Relaxed structures: MgLaRu

In MgLaRu, one Ru atom in 9 (next to 3 La and 6 Mg) was replaced by Ni or Au. All runs used one cell of 27 atoms, in which the atoms and the lattice relaxed.

MgLaRu (P31m), relaxed in r2SCAN:
{"group": "P31m", "cell": {"a": 7.295, "c": 4.297}, "sites": [["La", "3c", 0, 0.4165, 0], ["Mg", "3c", 0, 0.7633, 0.5001], ["Ru", "1a", 0, 0, 0.0006], ["Ru", "2b", "1/3", "2/3", 0.4996]]}

MgLaRu (P31m), relaxed in PBEsol:
{"group": "P31m", "cell": {"a": 7.218, "c": 4.243}, "sites": [["La", "3c", 0, 0.4167, 0], ["Mg", "3c", 0, 0.7618, 0.5002], ["Ru", "1a", 0, 0, 0.0006], ["Ru", "2b", "1/3", "2/3", 0.4994]]}

MgLaRu (P31m), relaxed in r2SCAN+rVV10:
{"group": "P31m", "cell": {"a": 7.256, "c": 4.284}, "sites": [["La", "3c", 0, 0.583, 0.0001], ["Mg", "3c", 0, 0.2368, 0.4999], ["Ru", "1a", 0, 0, 0.9994], ["Ru", "2b", "1/3", "2/3", 0.5004]]}

MgLaRu (P31m), relaxed in HSE06:
{"group": "P31m", "cell": {"a": 7.282, "c": 4.282}, "sites": [["La", "3c", 0, 0.5849, 0.0001], ["Mg", "3c", 0, 0.237, 0.4999], ["Ru", "1a", 0, 0, 0.9994], ["Ru", "2b", "1/3", "2/3", 0.5002]]}

Ni substituting for Ru (next to 3 La and 6 Mg) in MgLaRu (P31m), 1 in 9, relaxed in r2SCAN:
{"group": "R3m", "cell": {"a": 12.719, "c": 12.723}, "sites": [["La", "9b", 0.1906, 0.3811, 0.6675], ["La", "9b", 0.1946, 0.3891, 0.3341], ["La", "9b", 0.1948, 0.3896, 0.9988], ["Mg", "9b", 0.0779, 0.1558, 0.8374], ["Mg", "9b", 0.0788, 0.1576, 0.4985], ["Mg", "9b", 0.0793, 0.1585, 0.1642], ["Ni", "3a", 0, 0, 0.0018], ["Ru", "3a", 0, 0, 0.3313], ["Ru", "3a", 0, 0, 0.6669], ["Ru", "18c", 0.0007, 0.3315, 0.8331]]}

Ni substituting for Ru (next to 3 La and 6 Mg) in MgLaRu (P31m), 1 in 9, relaxed in PBEsol:
{"group": "R3m", "cell": {"a": 12.577, "c": 12.57}, "sites": [["La", "9b", 0.1906, 0.3813, 0.6676], ["La", "9b", 0.1947, 0.3893, 0.3341], ["La", "9b", 0.195, 0.3901, 0.9987], ["Mg", "9b", 0.0783, 0.1567, 0.8377], ["Mg", "9b", 0.0792, 0.1585, 0.4985], ["Mg", "9b", 0.0798, 0.1596, 0.1639], ["Ni", "3a", 0, 0, 0.0018], ["Ru", "3a", 0, 0, 0.331], ["Ru", "3a", 0, 0, 0.6672], ["Ru", "18c", 0.0005, 0.3316, 0.8331]]}

Ni substituting for Ru (next to 3 La and 6 Mg) in MgLaRu (P31m), 1 in 9, relaxed in r2SCAN+rVV10:
{"group": "R3m", "cell": {"a": 12.65, "c": 12.683}, "sites": [["La", "9b", 0.1904, 0.3808, 0.6675], ["La", "9b", 0.1944, 0.3888, 0.3341], ["La", "9b", 0.1948, 0.3896, 0.9988], ["Mg", "9b", 0.0779, 0.1558, 0.8377], ["Mg", "9b", 0.0787, 0.1575, 0.4986], ["Mg", "9b", 0.0793, 0.1586, 0.1638], ["Ni", "3a", 0, 0, 0.0018], ["Ru", "3a", 0, 0, 0.3311], ["Ru", "3a", 0, 0, 0.6671], ["Ru", "18c", 0.0005, 0.3316, 0.8331]]}

Ni substituting for Ru (next to 3 La and 6 Mg) in MgLaRu (P31m), 1 in 9, relaxed in HSE06:
{"group": "R3m", "cell": {"a": 12.711, "c": 12.663}, "sites": [["La", "9b", 0.1909, 0.3818, 0.6675], ["La", "9b", 0.1945, 0.3891, 0.9991], ["La", "9b", 0.195, 0.39, 0.334], ["Mg", "9b", 0.078, 0.1559, 0.836], ["Mg", "9b", 0.0794, 0.1588, 0.1661], ["Mg", "9b", 0.0794, 0.1588, 0.498], ["Ni", "3a", 0, 0, 0.002], ["Ru", "3a", 0, 0, 0.3326], ["Ru", "3a", 0, 0, 0.6652], ["Ru", "18c", 0.0014, 0.3312, 0.833]]}

Au substituting for Ru (next to 3 La and 6 Mg) in MgLaRu (P31m), 1 in 9, relaxed in r2SCAN:
{"group": "R3m", "cell": {"a": 12.794, "c": 12.757}, "sites": [["Au", "3a", 0, 0, 0.0028], ["La", "9b", 0.1884, 0.3769, 0.6668], ["La", "9b", 0.1934, 0.3869, 0.9995], ["La", "9b", 0.1949, 0.3898, 0.3337], ["Mg", "9b", 0.0786, 0.1573, 0.833], ["Mg", "9b", 0.0789, 0.1577, 0.4967], ["Mg", "9b", 0.0805, 0.161, 0.1704], ["Ru", "3a", 0, 0, 0.3325], ["Ru", "3a", 0, 0, 0.6648], ["Ru", "18c", 0.0006, 0.3306, 0.8332]]}

Au substituting for Ru (next to 3 La and 6 Mg) in MgLaRu (P31m), 1 in 9, relaxed in PBEsol:
{"group": "R3m", "cell": {"a": 12.648, "c": 12.613}, "sites": [["Au", "3a", 0, 0, 0.003], ["La", "9b", 0.1885, 0.377, 0.6669], ["La", "9b", 0.1937, 0.3874, 0.9993], ["La", "9b", 0.1952, 0.3904, 0.3339], ["Mg", "9b", 0.0791, 0.1583, 0.8334], ["Mg", "9b", 0.0793, 0.1586, 0.4966], ["Mg", "9b", 0.0813, 0.1626, 0.1701], ["Ru", "3a", 0, 0, 0.332], ["Ru", "3a", 0, 0, 0.6651], ["Ru", "18c", 0.0001, 0.3306, 0.8333]]}

Au substituting for Ru (next to 3 La and 6 Mg) in MgLaRu (P31m), 1 in 9, relaxed in r2SCAN+rVV10:
{"group": "R3m", "cell": {"a": 12.722, "c": 12.719}, "sites": [["Au", "3a", 0, 0, 0.0028], ["La", "9b", 0.1883, 0.3766, 0.6668], ["La", "9b", 0.1933, 0.3867, 0.9995], ["La", "9b", 0.1948, 0.3896, 0.3337], ["Mg", "9b", 0.0786, 0.1573, 0.8333], ["Mg", "9b", 0.0789, 0.1577, 0.4967], ["Mg", "9b", 0.0805, 0.161, 0.1701], ["Ru", "3a", 0, 0, 0.3323], ["Ru", "3a", 0, 0, 0.6649], ["Ru", "18c", 0.0004, 0.3307, 0.8333]]}

Au substituting for Ru (next to 3 La and 6 Mg) in MgLaRu (P31m), 1 in 9, relaxed in HSE06:
{"group": "R3m", "cell": {"a": 12.787, "c": 12.693}, "sites": [["Au", "3a", 0, 0, 0.0031], ["La", "9b", 0.1889, 0.3778, 0.6667], ["La", "9b", 0.1931, 0.3862, 0.9997], ["La", "9b", 0.1956, 0.3911, 0.3337], ["Mg", "9b", 0.0788, 0.1577, 0.8319], ["Mg", "9b", 0.0794, 0.1587, 0.4962], ["Mg", "9b", 0.0808, 0.1616, 0.1721], ["Ru", "3a", 0, 0, 0.3334], ["Ru", "3a", 0, 0, 0.6637], ["Ru", "18c", 0.0008, 0.3304, 0.8332]]}
